Relaxed structures: AgCuS

In AgCuS, one S atom in 8 was replaced by P, Se or Br. All runs used one cell of 24 atoms, in which the atoms and the lattice relaxed.

P substituting for S in AgCuS (Cmcm), 1 in 8, relaxed in r2SCAN:
{"group": "Fmm2", "cell": {"a": 7.724, "b": 16.667, "c": 13.662}, "sites": [["Ag", "8c", 0, 0.1242, 0.6188], ["Ag", "8c", 0, 0.125, 0.1256], ["Ag", "16e", 0.2379, 0.1218, 0.3817], ["Cu", "4a", 0, 0, 0.3649], ["Cu", "4a", 0, 0, 0.8656], ["Cu", "8b", 0.25, 0.25, 0.1326], ["Cu", "8c", 0, 0.2472, 0.8821], ["Cu", "8d", 0.2451, 0, 0.6136], ["P", "4a", 0, 0, 0.5258], ["S", "4a", 0, 0, 0.0303], ["S", "8b", 0.25, 0.25, 0.4681], ["S", "8c", 0, 0.2488, 0.7179], ["S", "8d", 0.2484, 0, 0.7788]]}

P substituting for S in AgCuS (Cmcm), 1 in 8, relaxed in PBEsol:
{"group": "Fmm2", "cell": {"a": 7.66, "b": 16.25, "c": 13.571}, "sites": [["Ag", "8c", 0, 0.1246, 0.1272], ["Ag", "8c", 0, 0.1249, 0.6167], ["Ag", "16e", 0.237, 0.1212, 0.383], ["Cu", "4a", 0, 0, 0.3593], ["Cu", "4a", 0, 0, 0.865], ["Cu", "8b", 0.25, 0.25, 0.1346], ["Cu", "8c", 0, 0.2461, 0.8841], ["Cu", "8d", 0.2447, 0, 0.6114], ["P", "4a", 0, 0, 0.5213], ["S", "4a", 0, 0, 0.0292], ["S", "8b", 0.25, 0.25, 0.4702], ["S", "8c", 0, 0.2484, 0.72], ["S", "8d", 0.2462, 0, 0.7764]]}

Se substituting for S in AgCuS (Cmcm), 1 in 8, relaxed in r2SCAN:
{"group": "Fmm2", "cell": {"a": 7.891, "b": 16.494, "c": 13.659}, "sites": [["Ag", "8c", 0, 0.1247, 0.3802], ["Ag", "8c", 0, 0.1256, 0.8757], ["Ag", "16e", 0.249, 0.125, 0.6259], ["Cu", "4a", 0, 0, 0.1202], ["Cu", "4a", 0, 0, 0.5846], ["Cu", "8b", 0.25, 0.25, 0.3909], ["Cu", "8c", 0, 0.2494, 0.1413], ["Cu", "8d", 0.2499, 0, 0.8635], ["S", "4a", 0, 0, 0.2838], ["S", "8b", 0.25, 0.25, 0.2231], ["S", "8c", 0, 0.2495, 0.9738], ["S", "8d", 0.2385, 0, 0.0282], ["Se", "4a", 0, 0, 0.7667]]}

Se substituting for S in AgCuS (Cmcm), 1 in 8, relaxed in PBEsol:
{"group": "Fmm2", "cell": {"a": 7.803, "b": 16.057, "c": 13.573}, "sites": [["Ag", "8c", 0, 0.1224, 0.1393], ["Ag", "8c", 0, 0.1264, 0.6182], ["Ag", "16e", 0.2417, 0.1244, 0.3754], ["Cu", "4a", 0, 0, 0.3199], ["Cu", "4a", 0, 0, 0.8733], ["Cu", "8b", 0.25, 0.25, 0.1415], ["Cu", "8c", 0, 0.2465, 0.8918], ["Cu", "8d", 0.2444, 0, 0.6103], ["S", "4a", 0, 0, 0.0356], ["S", "8b", 0.25, 0.25, 0.4742], ["S", "8c", 0, 0.2465, 0.725], ["S", "8d", 0.2314, 0, 0.7751], ["Se", "4a", 0, 0, 0.5069]]}

Br substituting for S in AgCuS (Cmcm), 1 in 8, relaxed in r2SCAN:
{"group": "Fmm2", "cell": {"a": 7.729, "b": 16.45, "c": 14.095}, "sites": [["Ag", "8c", 0, 0.1213, 0.6354], ["Ag", "8c", 0, 0.1273, 0.1283], ["Ag", "16e", 0.2421, 0.1273, 0.3712], ["Br", "4a", 0, 0, 0.5087], ["Cu", "4a", 0, 0, 0.2989], ["Cu", "4a", 0, 0, 0.881], ["Cu", "8b", 0.25, 0.25, 0.1355], ["Cu", "8c", 0, 0.2488, 0.8867], ["Cu", "8d", 0.2368, 0, 0.1255], ["S", "4a", 0, 0, 0.0354], ["S", "8b", 0.25, 0.25, 0.4736], ["S", "8c", 0, 0.2488, 0.7249], ["S", "8d", 0.2239, 0, 0.7796]]}

Br substituting for S in AgCuS (Cmcm), 1 in 8, relaxed in PBEsol:
{"group": "Fmm2", "cell": {"a": 7.616, "b": 16.035, "c": 14.041}, "sites": [["Ag", "8c", 0, 0.1205, 0.6309], ["Ag", "8c", 0, 0.1256, 0.1361], ["Ag", "16e", 0.2241, 0.1266, 0.371], ["Br", "4a", 0, 0, 0.5043], ["Cu", "4a", 0, 0, 0.2946], ["Cu", "4a", 0, 0, 0.8841], ["Cu", "8b", 0.25, 0.25, 0.1345], ["Cu", "8c", 0, 0.2422, 0.8861], ["Cu", "8d", 0.2415, 0, 0.1258], ["S", "4a", 0, 0, 0.0378], ["S", "8b", 0.25, 0.25, 0.4734], ["S", "8c", 0, 0.2454, 0.7251], ["S", "8d", 0.2189, 0, 0.7797]]}
